Relaxed structures: Ca2MgN2

Biaxial strain was applied to Ca2MgN2 in the (001) plane. Positive strain is tensile. The atoms and the rest of the lattice relaxed, so that the only stress is the imposed one.

Ca2MgN2 (C2/m), relaxed in HSE06 (our DFT code):
{"group": "C2/m", "cell": {"a": 11.467, "b": 4.818, "c": 7.39, "beta": 121.06}, "sites": [["Ca", "4i", 0.0417, 0, 0.2419], ["Ca", "4i", 0.1653, 0.5, 0.0503], ["Mg", "4i", 0.1326, 0.5, 0.6286], ["N", "4i", 0.0274, 0.5, 0.3065], ["N", "4i", 0.1824, 0, 0.1018]]}

Ca2MgN2 (C2/m), relaxed in AM05 (VASP):
{"group": "C2/m", "cell": {"a": 11.248, "b": 4.878, "c": 7.171, "beta": 119.58}, "sites": [["Ca", "4i", 0.0362, 0, 0.2416], ["Ca", "4i", 0.1647, 0.5, 0.06], ["Mg", "4i", 0.1345, 0.5, 0.6274], ["N", "4i", 0.0275, 0.5, 0.2985], ["N", "4i", 0.1803, 0, 0.0989]]}

Ca2MgN2 (C2/m), relaxed in r2SCAN+D3(BJ)-ATM (our DFT code):
{"group": "C2/m", "cell": {"a": 11.257, "b": 4.87, "c": 7.18, "beta": 119.79}, "sites": [["Ca", "4i", 0.0375, 0, 0.2425], ["Ca", "4i", 0.1647, 0.5, 0.0606], ["Mg", "4i", 0.1334, 0.5, 0.6282], ["N", "4i", 0.0287, 0.5, 0.301], ["N", "4i", 0.1819, 0, 0.1005]]}

Ca2MgN2 (C2/m), relaxed in LDA (CP2K):
{"group": "C2/m", "cell": {"a": 11.082, "b": 4.862, "c": 7.023, "beta": 118.43}, "sites": [["Ca", "4i", 0.0319, 0, 0.2404], ["Ca", "4i", 0.1637, 0.5, 0.0639], ["Mg", "4i", 0.1373, 0.5, 0.625], ["N", "4i", 0.0267, 0.5, 0.2938], ["N", "4i", 0.1791, 0, 0.0969]]}

Ca2MgN2 (C2/m), -1% biaxial strain in the (001) plane, relaxed in HSE06 (our DFT code):
{"group": "C2/m", "cell": {"a": 11.364, "b": 4.767, "c": 7.423, "beta": 120.84}, "sites": [["Ca", "4i", 0.0425, 0, 0.2429], ["Ca", "4i", 0.1648, 0.5, 0.0482], ["Mg", "4i", 0.1328, 0.5, 0.6286], ["N", "4i", 0.0288, 0.5, 0.3088], ["N", "4i", 0.1828, 0, 0.1019]]}

Ca2MgN2 (C2/m), -1% biaxial strain in the (001) plane, relaxed in PBEsol (our DFT code):
{"group": "C2/m", "cell": {"a": 11.098, "b": 4.818, "c": 7.164, "beta": 119.03}, "sites": [["Ca", "4i", 0.0355, 0, 0.2417], ["Ca", "4i", 0.1643, 0.5, 0.0596], ["Mg", "4i", 0.1351, 0.5, 0.6268], ["N", "4i", 0.0288, 0.5, 0.2996], ["N", "4i", 0.1808, 0, 0.0989]]}

Ca2MgN2 (C2/m), -1% biaxial strain in the (001) plane, relaxed in r2SCAN (our DFT code):
{"group": "C2/m", "cell": {"a": 11.246, "b": 4.818, "c": 7.293, "beta": 119.91}, "sites": [["Ca", "4i", 0.0389, 0, 0.2424], ["Ca", "4i", 0.1646, 0.5, 0.0552], ["Mg", "4i", 0.1335, 0.5, 0.6277], ["N", "4i", 0.029, 0.5, 0.3043], ["N", "4i", 0.1825, 0, 0.1014]]}

Ca2MgN2 (C2/m), -1% biaxial strain in the (001) plane, relaxed in AM05 (VASP):
{"group": "C2/m", "cell": {"a": 11.135, "b": 4.829, "c": 7.196, "beta": 119.26}, "sites": [["Ca", "4i", 0.0363, 0, 0.242], ["Ca", "4i", 0.1644, 0.5, 0.0584], ["Mg", "4i", 0.1349, 0.5, 0.627], ["N", "4i", 0.0288, 0.5, 0.3003], ["N", "4i", 0.1807, 0, 0.0991]]}

Ca2MgN2 (C2/m), -1% biaxial strain in the (001) plane, relaxed in r2SCAN+D3(BJ)-ATM (our DFT code):
{"group": "C2/m", "cell": {"a": 11.144, "b": 4.821, "c": 7.207, "beta": 119.51}, "sites": [["Ca", "4i", 0.0377, 0, 0.2429], ["Ca", "4i", 0.1644, 0.5, 0.0587], ["Mg", "4i", 0.1338, 0.5, 0.6279], ["N", "4i", 0.03, 0.5, 0.303], ["N", "4i", 0.1822, 0, 0.1006]]}

Ca2MgN2 (C2/m), -1% biaxial strain in the (001) plane, relaxed in LDA (CP2K):
{"group": "C2/m", "cell": {"a": 10.973, "b": 4.813, "c": 7.051, "beta": 118.17}, "sites": [["Ca", "4i", 0.032, 0, 0.2408], ["Ca", "4i", 0.1635, 0.5, 0.0624], ["Mg", "4i", 0.1375, 0.5, 0.6252], ["N", "4i", 0.0281, 0.5, 0.2959], ["N", "4i", 0.1794, 0, 0.0968]]}

Ca2MgN2 (C2/m), -0.5% biaxial strain in the (001) plane, relaxed in HSE06 (our DFT code):
{"group": "C2/m", "cell": {"a": 11.421, "b": 4.791, "c": 7.411, "beta": 120.99}, "sites": [["Ca", "4i", 0.0422, 0, 0.2424], ["Ca", "4i", 0.1651, 0.5, 0.049], ["Mg", "4i", 0.1326, 0.5, 0.6286], ["N", "4i", 0.028, 0.5, 0.3078], ["N", "4i", 0.1826, 0, 0.1018]]}

Ca2MgN2 (C2/m), -0.5% biaxial strain in the (001) plane, relaxed in PBEsol (our DFT code):
{"group": "C2/m", "cell": {"a": 11.154, "b": 4.843, "c": 7.151, "beta": 119.19}, "sites": [["Ca", "4i", 0.0356, 0, 0.2415], ["Ca", "4i", 0.1645, 0.5, 0.0604], ["Mg", "4i", 0.1349, 0.5, 0.627], ["N", "4i", 0.0282, 0.5, 0.2987], ["N", "4i", 0.1806, 0, 0.0988]]}

Ca2MgN2 (C2/m), -0.5% biaxial strain in the (001) plane, relaxed in r2SCAN (our DFT code):
{"group": "C2/m", "cell": {"a": 11.303, "b": 4.843, "c": 7.28, "beta": 120.06}, "sites": [["Ca", "4i", 0.0387, 0, 0.2421], ["Ca", "4i", 0.1648, 0.5, 0.056], ["Mg", "4i", 0.1333, 0.5, 0.6278], ["N", "4i", 0.0283, 0.5, 0.3033], ["N", "4i", 0.1823, 0, 0.1014]]}

Ca2MgN2 (C2/m), -0.5% biaxial strain in the (001) plane, relaxed in AM05 (VASP):
{"group": "C2/m", "cell": {"a": 11.191, "b": 4.854, "c": 7.184, "beta": 119.42}, "sites": [["Ca", "4i", 0.0363, 0, 0.2418], ["Ca", "4i", 0.1646, 0.5, 0.0592], ["Mg", "4i", 0.1347, 0.5, 0.6272], ["N", "4i", 0.0281, 0.5, 0.2994], ["N", "4i", 0.1805, 0, 0.099]]}

Ca2MgN2 (C2/m), -0.5% biaxial strain in the (001) plane, relaxed in r2SCAN+D3(BJ)-ATM (our DFT code):
{"group": "C2/m", "cell": {"a": 11.201, "b": 4.845, "c": 7.193, "beta": 119.64}, "sites": [["Ca", "4i", 0.0376, 0, 0.2427], ["Ca", "4i", 0.1646, 0.5, 0.0597], ["Mg", "4i", 0.1336, 0.5, 0.628], ["N", "4i", 0.0293, 0.5, 0.302], ["N", "4i", 0.1821, 0, 0.1006]]}

Ca2MgN2 (C2/m), -0.5% biaxial strain in the (001) plane, relaxed in LDA (CP2K):
{"group": "C2/m", "cell": {"a": 11.028, "b": 4.837, "c": 7.036, "beta": 118.29}, "sites": [["Ca", "4i", 0.0319, 0, 0.2406], ["Ca", "4i", 0.1636, 0.5, 0.0631], ["Mg", "4i", 0.1374, 0.5, 0.625], ["N", "4i", 0.0273, 0.5, 0.2948], ["N", "4i", 0.1793, 0, 0.0969]]}

Ca2MgN2 (C2/m), +0.5% biaxial strain in the (001) plane, relaxed in HSE06 (our DFT code):
{"group": "C2/m", "cell": {"a": 11.535, "b": 4.839, "c": 7.386, "beta": 121.26}, "sites": [["Ca", "4i", 0.0416, 0, 0.2415], ["Ca", "4i", 0.1655, 0.5, 0.0508], ["Mg", "4i", 0.1324, 0.5, 0.6286], ["N", "4i", 0.0265, 0.5, 0.3057], ["N", "4i", 0.1823, 0, 0.102]]}

Ca2MgN2 (C2/m), +0.5% biaxial strain in the (001) plane, relaxed in PBEsol (our DFT code):
{"group": "C2/m", "cell": {"a": 11.266, "b": 4.891, "c": 7.127, "beta": 119.51}, "sites": [["Ca", "4i", 0.0356, 0, 0.2412], ["Ca", "4i", 0.1647, 0.5, 0.062], ["Mg", "4i", 0.1345, 0.5, 0.6273], ["N", "4i", 0.027, 0.5, 0.2969], ["N", "4i", 0.1802, 0, 0.0986]]}

Ca2MgN2 (C2/m), +0.5% biaxial strain in the (001) plane, relaxed in r2SCAN (our DFT code):
{"group": "C2/m", "cell": {"a": 11.416, "b": 4.891, "c": 7.254, "beta": 120.35}, "sites": [["Ca", "4i", 0.0384, 0, 0.2415], ["Ca", "4i", 0.1651, 0.5, 0.0578], ["Mg", "4i", 0.1329, 0.5, 0.628], ["N", "4i", 0.0269, 0.5, 0.3013], ["N", "4i", 0.1819, 0, 0.1014]]}

Ca2MgN2 (C2/m), +0.5% biaxial strain in the (001) plane, relaxed in AM05 (VASP):
{"group": "C2/m", "cell": {"a": 11.304, "b": 4.902, "c": 7.161, "beta": 119.74}, "sites": [["Ca", "4i", 0.0362, 0, 0.2414], ["Ca", "4i", 0.1648, 0.5, 0.0608], ["Mg", "4i", 0.1343, 0.5, 0.6275], ["N", "4i", 0.0268, 0.5, 0.2976], ["N", "4i", 0.1801, 0, 0.0989]]}

Ca2MgN2 (C2/m), +0.5% biaxial strain in the (001) plane, relaxed in r2SCAN+D3(BJ)-ATM (our DFT code):
{"group": "C2/m", "cell": {"a": 11.313, "b": 4.894, "c": 7.167, "beta": 119.94}, "sites": [["Ca", "4i", 0.0374, 0, 0.2423], ["Ca", "4i", 0.1649, 0.5, 0.0614], ["Mg", "4i", 0.1333, 0.5, 0.6283], ["N", "4i", 0.028, 0.5, 0.3001], ["N", "4i", 0.1817, 0, 0.1005]]}

Ca2MgN2 (C2/m), +0.5% biaxial strain in the (001) plane, relaxed in LDA (CP2K):
{"group": "C2/m", "cell": {"a": 11.139, "b": 4.886, "c": 7.014, "beta": 118.65}, "sites": [["Ca", "4i", 0.0323, 0, 0.2405], ["Ca", "4i", 0.1638, 0.5, 0.0647], ["Mg", "4i", 0.1368, 0.5, 0.6257], ["N", "4i", 0.0264, 0.5, 0.2932], ["N", "4i", 0.179, 0, 0.0966]]}

Ca2MgN2 (C2/m), +1% biaxial strain in the (001) plane, relaxed in HSE06 (our DFT code):
{"group": "C2/m", "cell": {"a": 11.592, "b": 4.863, "c": 7.377, "beta": 121.42}, "sites": [["Ca", "4i", 0.0413, 0, 0.2411], ["Ca", "4i", 0.1657, 0.5, 0.0515], ["Mg", "4i", 0.1322, 0.5, 0.6286], ["N", "4i", 0.0258, 0.5, 0.3048], ["N", "4i", 0.1821, 0, 0.1021]]}

Ca2MgN2 (C2/m), +1% biaxial strain in the (001) plane, relaxed in PBEsol (our DFT code):
{"group": "C2/m", "cell": {"a": 11.322, "b": 4.916, "c": 7.117, "beta": 119.68}, "sites": [["Ca", "4i", 0.0355, 0, 0.241], ["Ca", "4i", 0.1648, 0.5, 0.0628], ["Mg", "4i", 0.1344, 0.5, 0.6275], ["N", "4i", 0.0264, 0.5, 0.296], ["N", "4i", 0.18, 0, 0.0986]]}

Ca2MgN2 (C2/m), +1% biaxial strain in the (001) plane, relaxed in r2SCAN (our DFT code):
{"group": "C2/m", "cell": {"a": 11.473, "b": 4.916, "c": 7.244, "beta": 120.5}, "sites": [["Ca", "4i", 0.0383, 0, 0.2412], ["Ca", "4i", 0.1652, 0.5, 0.0586], ["Mg", "4i", 0.1328, 0.5, 0.6281], ["N", "4i", 0.0263, 0.5, 0.3005], ["N", "4i", 0.1817, 0, 0.1014]]}

Ca2MgN2 (C2/m), +1% biaxial strain in the (001) plane, relaxed in AM05 (VASP):
{"group": "C2/m", "cell": {"a": 11.36, "b": 4.927, "c": 7.151, "beta": 119.91}, "sites": [["Ca", "4i", 0.0361, 0, 0.2412], ["Ca", "4i", 0.1648, 0.5, 0.0615], ["Mg", "4i", 0.1341, 0.5, 0.6277], ["N", "4i", 0.0262, 0.5, 0.2967], ["N", "4i", 0.1799, 0, 0.0989]]}

Ca2MgN2 (C2/m), +1% biaxial strain in the (001) plane, relaxed in r2SCAN+D3(BJ)-ATM (our DFT code):
{"group": "C2/m", "cell": {"a": 11.369, "b": 4.918, "c": 7.156, "beta": 120.09}, "sites": [["Ca", "4i", 0.0373, 0, 0.242], ["Ca", "4i", 0.165, 0.5, 0.0623], ["Mg", "4i", 0.1331, 0.5, 0.6284], ["N", "4i", 0.0274, 0.5, 0.2992], ["N", "4i", 0.1815, 0, 0.1006]]}

Ca2MgN2 (C2/m), +1% biaxial strain in the (001) plane, relaxed in LDA (CP2K):
{"group": "C2/m", "cell": {"a": 11.195, "b": 4.91, "c": 7.004, "beta": 118.82}, "sites": [["Ca", "4i", 0.0323, 0, 0.2404], ["Ca", "4i", 0.1639, 0.5, 0.0654], ["Mg", "4i", 0.1366, 0.5, 0.6259], ["N", "4i", 0.0259, 0.5, 0.2925], ["N", "4i", 0.1788, 0, 0.0965]]}

Ca2MgN2 (C2/m), +1% biaxial strain in the (001) plane, other dimensions held, relaxed in HSE06 (our DFT code):
{"group": "C2/m", "cell": {"a": 11.593, "b": 4.863, "c": 7.418, "beta": 121.37}, "sites": [["Ca", "4i", 0.0414, 0, 0.2407], ["Ca", "4i", 0.1657, 0.5, 0.0495], ["Mg", "4i", 0.1323, 0.5, 0.6282], ["N", "4i", 0.0257, 0.5, 0.3056], ["N", "4i", 0.1823, 0, 0.1024]]}

Ca2MgN2 (C2/m), +1% biaxial strain in the (001) plane, other dimensions held, relaxed in PBEsol (our DFT code):
{"group": "C2/m", "cell": {"a": 11.322, "b": 4.916, "c": 7.156, "beta": 119.6}, "sites": [["Ca", "4i", 0.0355, 0, 0.2404], ["Ca", "4i", 0.1647, 0.5, 0.0609], ["Mg", "4i", 0.1344, 0.5, 0.627], ["N", "4i", 0.0263, 0.5, 0.2968], ["N", "4i", 0.1803, 0, 0.0991]]}

Ca2MgN2 (C2/m), +1% biaxial strain in the (001) plane, other dimensions held, relaxed in r2SCAN (our DFT code):
{"group": "C2/m", "cell": {"a": 11.473, "b": 4.916, "c": 7.286, "beta": 120.45}, "sites": [["Ca", "4i", 0.0384, 0, 0.2407], ["Ca", "4i", 0.1652, 0.5, 0.0566], ["Mg", "4i", 0.1328, 0.5, 0.6277], ["N", "4i", 0.0262, 0.5, 0.3013], ["N", "4i", 0.182, 0, 0.1018]]}

Ca2MgN2 (C2/m), +1% biaxial strain in the (001) plane, other dimensions held, relaxed in AM05 (VASP):
{"group": "C2/m", "cell": {"a": 11.36, "b": 4.927, "c": 7.189, "beta": 119.82}, "sites": [["Ca", "4i", 0.036, 0, 0.2405], ["Ca", "4i", 0.1648, 0.5, 0.0597], ["Mg", "4i", 0.1342, 0.5, 0.6272], ["N", "4i", 0.0261, 0.5, 0.2974], ["N", "4i", 0.1802, 0, 0.0994]]}

Ca2MgN2 (C2/m), +1% biaxial strain in the (001) plane, other dimensions held, relaxed in r2SCAN+D3(BJ)-ATM (our DFT code):
{"group": "C2/m", "cell": {"a": 11.369, "b": 4.918, "c": 7.197, "beta": 120.03}, "sites": [["Ca", "4i", 0.0374, 0, 0.2415], ["Ca", "4i", 0.1649, 0.5, 0.0603], ["Mg", "4i", 0.1331, 0.5, 0.628], ["N", "4i", 0.0273, 0.5, 0.3], ["N", "4i", 0.1818, 0, 0.101]]}

Ca2MgN2 (C2/m), +1% biaxial strain in the (001) plane, other dimensions held, relaxed in LDA (CP2K):
{"group": "C2/m", "cell": {"a": 11.194, "b": 4.91, "c": 7.042, "beta": 118.7}, "sites": [["Ca", "4i", 0.032, 0, 0.2395], ["Ca", "4i", 0.1637, 0.5, 0.0636], ["Mg", "4i", 0.1369, 0.5, 0.6252], ["N", "4i", 0.0257, 0.5, 0.293], ["N", "4i", 0.179, 0, 0.0971]]}
